VCr2Sn (Ama2)

This crystal was derived from VMn2Sn (Ama2; itself made from Mn3Sn by substitution) by replacing Mn by Cr.

How was it computed?
PBE: plane-wave DFT (VASP), gave the structure
MACE-MPA-0: machine-learned potential, relaxed for itself

Computing times, on virtual CPUs of a shared server
Method | k-points | One run
PBE (VASP) | 8×7×7 | 2.7 min on 2 CPUs
MACE-MPA-0 | n/a | under 1 s on 1 CPU
One run is the wall time to compute the 8-atom cell from scratch, at fixed geometry with those k-points, plus any analysis of its bands, orbitals and charges, which differs between methods.

The density of states is a broadened average over interpolated bands, and can be 20% or more from the value at the Fermi level itself. The properties listed below are for a state with no moment on Cr.

Where are the atoms?
The crystal is orthorhombic (Ama2). Its primitive cell in fractional coordinates:
a, b, c = 4.36, 5.613, 5.613 Å; α, β, γ = 120.68°, 90°, 90°
V 0.75 0.2877 0.1428
V 0.25 0.1428 0.2877
Cr 0.75 0.8567 0.1405
Cr 0.75 0.8559 0.7166
Cr 0.25 0.7166 0.8559
Cr 0.25 0.1405 0.8567
Sn 0.25 0.6687 0.3311
Sn 0.75 0.3311 0.6687

What does the calculation predict?
Formation energy (eV/atom): PBE gives 0.125, MACE-MPA-0 gives 0.181
Volume per atom (Å³): PBE gives 14.77, MACE-MPA-0 gives 14.85
Density of states at E_F (states/eV per atom): PBE gives 0.43

It has no band gap in PBE, and the states at the Fermi level are mainly Cr d and V d.

What is known of its stability?
At 0 K, MACE-MPA-0 finds it unstable, with imaginary vibration at the zone centre (down to 32i cm⁻¹). In PBE it is unstable against its elements.